Al4B3Sb7 (Imm2)

This crystal was modelled from Al4B3As7 (Imm2; itself made from AlAs by substitution) by replacing As by Sb.

Structure relaxed by r2SCAN in the program VASP. Also run on that structure: the hybrid HSE06 (VASP). Relaxed separately: PBEsol (VASP).

Computing times, on virtual CPUs of a shared AMD EPYC server
Method | k-points | One run
r2SCAN (VASP) | 6×6×6 | 3.9 min on 6 CPUs
PBEsol (VASP) | 6×6×6 | 4 min on 2 CPUs
SCAN (VASP) | 6×6×6 | 8.2 min on 2 CPUs
TASK (VASP) | 6×6×6 | 5.4 min on 2 CPUs
PBE0-1/3 (VASP) | 3×3×3 | 2.8 min on 16 CPUs
HSE06 (VASP) | 3×3×3 | 2.8 min on 16 CPUs
One run is the wall time to compute the 14-atom cell from scratch, at fixed geometry with those k-points, plus any analysis of its bands, orbitals and charges, which differs between methods.

Spin-orbit coupling is left out of the properties listed below, though the crystal holds Sb.

The crystal is orthorhombic (Imm2). Its primitive cell in extended XYZ format, in Å:
14
Lattice="-4.0569 0 0 0 0 -5.9033 2.0284 -14.2222 -2.9517" pbc="T T T"
B 0 -10.328 -5.91
B -2.028 0 -2.946
B -2.028 -3.895 -2.958
Al -2.028 -12.185 -2.943
Al 0 -2.037 -5.894
Al 0 -6.114 -5.924
Al -2.028 -8.109 -2.973
Sb -2.028 -10.162 -4.657
Sb 0 -12.273 -7.175
Sb 0 0 -1.676
Sb -2.028 -1.949 -4.223
Sb 0 -4.06 -1.705
Sb -2.028 -5.787 -4.287
Sb 0 -8.435 -7.238

Method | Band gap (eV) | Formation energy (eV/atom) | Volume per atom (Å³) | Bulk modulus (GPa)
r2SCAN | 0.41 | 0.140 | 24.33 | 69
HSE06 | 0.85 | n/a | n/a | n/a
PBEsol | 0.18 | 0.233 | 23.98 | 68

In r2SCAN the valence edge is mainly Sb p; the conduction edge is mainly B s and Sb s. PBE0-1/3 typically makes a semiconductor's gap 1.1 eV too wide. The hybrid PBE0-1/3 in the program VASP disagrees on the band gap, giving 1.97 eV.

At 0 K, PBEsol finds no imaginary vibration at the zone centre. In r2SCAN it is unstable against its elements.